Relaxed structures: In2GaSe2S

A uniaxial stress strained a sheet of In2GaSe2S along a shortest lattice vector. Positive strain is tensile. The atoms and the rest of the lattice relaxed, so that the only stress is the imposed one.

A sheet of In2GaSe2S, relaxed in PBEsol (VASP):
12
Lattice="3.8469 0 0 -1.9234 10.0082 0 0 0 18.2529" pbc="T T F"
S 0 4.551 6.499
Se 1.923 7.782 6.522
S 1.923 1.023 6.612
Ga 0 0.013 7.623
Ga 0 6.623 7.613
In 1.923 3.368 7.669
In 0 0.02 10.234
In 0 6.635 10.224
In 1.923 3.35 10.434
Se 1.923 7.783 11.562
Se 1.923 1.063 11.665
Se 0 4.502 11.752

A sheet of In2GaSe2S, -1.5% uniaxial strain along a shortest lattice vector, relaxed in PBEsol (VASP):
12
Lattice="3.7892 0 0 -1.8946 10.0495 0 0 0 18.2529" pbc="T T F"
S 0 4.578 6.489
Se 1.895 7.822 6.512
S 1.895 1.034 6.602
Ga 0 0.011 7.623
Ga 0 6.647 7.61
In 1.895 3.378 7.673
In 0 0.008 10.233
In 0 6.653 10.222
In 1.895 3.35 10.436
Se 1.895 7.822 11.573
Se 1.895 1.073 11.678
Se 0 4.53 11.76

A sheet of In2GaSe2S, -0.75% uniaxial strain along a shortest lattice vector, relaxed in PBEsol (VASP):
12
Lattice="3.8181 0 0 -1.909 10.029 0 0 0 18.2529" pbc="T T F"
S 0 4.564 6.494
Se 1.909 7.802 6.517
S 1.909 1.028 6.607
Ga 0 0.012 7.623
Ga 0 6.635 7.612
In 1.909 3.373 7.671
In 0 0.014 10.233
In 0 6.644 10.223
In 1.909 3.35 10.435
Se 1.909 7.802 11.567
Se 1.909 1.068 11.672
Se 0 4.516 11.756

A sheet of In2GaSe2S, +0.75% uniaxial strain along a shortest lattice vector, relaxed in PBEsol (VASP):
12
Lattice="3.8758 0 0 -1.9379 9.9872 0 0 0 18.2529" pbc="T T F"
S 0 4.538 6.504
Se 1.938 7.762 6.526
S 1.938 1.017 6.618
Ga 0 0.014 7.624
Ga 0 6.61 7.614
In 1.938 3.363 7.668
In 0 0.025 10.235
In 0 6.626 10.226
In 1.938 3.349 10.433
Se 1.938 7.763 11.557
Se 1.938 1.059 11.658
Se 0 4.489 11.747

A sheet of In2GaSe2S, +1.5% uniaxial strain along a shortest lattice vector, relaxed in PBEsol (VASP):
12
Lattice="3.9046 0 0 -1.9523 9.966 0 0 0 18.2529" pbc="T T F"
S 0 4.524 6.509
Se 1.952 7.742 6.531
S 1.952 1.011 6.623
Ga 0 0.015 7.624
Ga 0 6.598 7.615
In 1.952 3.358 7.666
In 0 0.031 10.236
In 0 6.616 10.227
In 1.952 3.349 10.432
Se 1.952 7.743 11.552
Se 1.952 1.054 11.652
Se 0 4.475 11.743

A sheet of In2GaSe2S, +1.5% uniaxial strain along a shortest lattice vector, other dimensions held, relaxed in PBEsol (VASP):
12
Lattice="3.9046 0 0 -1.9523 10.0082 0 0 0 18.2529" pbc="T T F"
S 0 4.547 6.513
Se 1.952 7.776 6.536
S 1.952 1.016 6.627
Ga 0 0.014 7.625
Ga 0 6.626 7.616
In 1.952 3.371 7.663
In 0 0.028 10.237
In 0 6.643 10.229
In 1.952 3.36 10.43
Se 1.952 7.777 11.55
Se 1.952 1.061 11.648
Se 0 4.494 11.737
